Tetragonal Ba4RuCrO8 from first principles

The starting structure is that of Sr4RuMnO8 (P4/mmm), with Mn replaced by Cr, and Sr replaced by Ba.

Method
VASP relaxed the atoms and the lattice in PBE+U, with PBE PAW potentials (O, Cr_pv, Ru_pv, Ba_sv_GW), a 520 eV cutoff, Gaussian smearing of 0.05 eV, U = 3.7 eV on Cr d and 4×4×2 k-points along the computed cell's own vectors. r2SCAN was run once at that geometry, with no U, from the same starting spins. Its potential for Cr has the 3p shell in the core. The spins are collinear and spin–orbit coupling is left out, so no moment has an orbital part. An atom's moment is the part within a sphere round it, so the atoms' moments needn't add up to the cell's. In a test, such moments on V to Ni lay typically 0.2 to 0.4 μB from measured ordered moments. In a test, a search of spin orders like the one below ended with antiparallel spins for three in four known antiferromagnets, and with parallel ones for seven in eight ferromagnets.

Computing times, on virtual CPUs of a shared Intel Xeon server
Method | k-points | Work | Runs | Total CPU time
PBE+U (VASP) | 4×4×2 | 1 cell of 28 atoms, relaxed | 14 | 27 h
r2SCAN (VASP) | 4×4×2 | 1 cell of 28 atoms, fixed geometry | 1 | 5.9 h
A total includes any relaxation, mostly from another method's geometry, and further runs for band edges, spin states, other properties or references, whose cells and meshes can differ.

In a metal, r2SCAN tends to overstate moments. The PBE+U formation energy is against the pure elements, each relaxed by the same method but with no U on Cr. It includes the fitted corrections of Wang et al. (2021) that the Materials Project uses: −0.687 eV for each O and −1.999 eV for each Cr. In a test on known compounds, such values lay typically 0.05 eV per atom from measured enthalpies, and over 0.18 in one case of ten. It doesn't show whether the crystal is stable against other compounds.

Structure
The crystal is tetragonal (P4/mmm). Its 28-atom cell in JSON:
{"lattice_angstrom": [[-4.0126, -4.0126, 0.0], [-4.0126, 4.0126, 0.0], [0.0, 0.0, -13.4547]], "species": ["O", "O", "O", "O", "O", "O", "O", "O", "O", "O", "O", "O", "O", "O", "O", "O", "Cr", "Cr", "Ru", "Ru", "Ba", "Ba", "Ba", "Ba", "Ba", "Ba", "Ba", "Ba"], "fractional": [[0.75, 0.75, 0.5], [0.75, 0.25, 0.0], [0.75, 0.75, 0.0], [0.75, 0.25, 0.5], [0.5, 0.0, 0.647], [0.0, 0.0, 0.1582], [0.0, 0.0, 0.8418], [0.5, 0.0, 0.353], [0.25, 0.25, 0.5], [0.25, 0.75, 0.0], [0.25, 0.25, 0.0], [0.25, 0.75, 0.5], [0.0, 0.5, 0.647], [0.5, 0.5, 0.1582], [0.5, 0.5, 0.8418], [0.0, 0.5, 0.353], [0.0, 0.0, 0.0], [0.5, 0.5, 0.0], [0.5, 0.0, 0.5], [0.0, 0.5, 0.5], [0.5, 0.0, 0.8628], [0.0, 0.0, 0.3476], [0.0, 0.0, 0.6524], [0.5, 0.0, 0.1372], [0.0, 0.5, 0.8628], [0.5, 0.5, 0.3476], [0.5, 0.5, 0.6524], [0.0, 0.5, 0.1372]]}

Spin moments in μB, in the same order of atoms:
PBE+U: 0.00 0.00 0.00 0.00 0.15 −0.03 −0.03 0.15 0.00 0.00 0.00 0.00 −0.15 0.03 0.03 −0.15 2.73 −2.73 1.33 −1.33 0.00 0.00 0.00 0.00 0.00 0.00 0.00 0.00
r2SCAN: 0.00 0.00 0.00 0.00 0.16 −0.01 −0.01 0.16 0.00 0.00 0.00 0.00 −0.16 0.01 0.01 −0.16 2.52 −2.52 1.55 −1.55 0.00 0.00 0.00 0.00 0.00 0.00 0.00 0.00

Results
Net spin moment of the 28-atom cell: PBE+U gives 0.00 μB, r2SCAN gives 0.00 μB
Formation energy: PBE+U gives −2.596 eV/atom
Volume: PBE+U gives 15.47 Å³ per atom

In PBE+U the state given has antiparallel spins that cancel, and no gap or one of under 0.1 eV. Its spins started with sizes of 4 μB on Cr and 2 μB on Ru. The cell was doubled to hold this order. The crystal was first relaxed from a start with parallel spins, and two other patterns of signs were then tried at that geometry. The lower lay 10 meV per atom of Cr or Ru below the first state, so it was relaxed in its turn and is the one given. The first had parallel spins, with a net moment of 10.39 μB for this cell. An order that wasn't tried may lie lower. The relaxation kept the symmetry of the atoms and their starting spins. Any distortions of under 0.02 Å were then averaged out.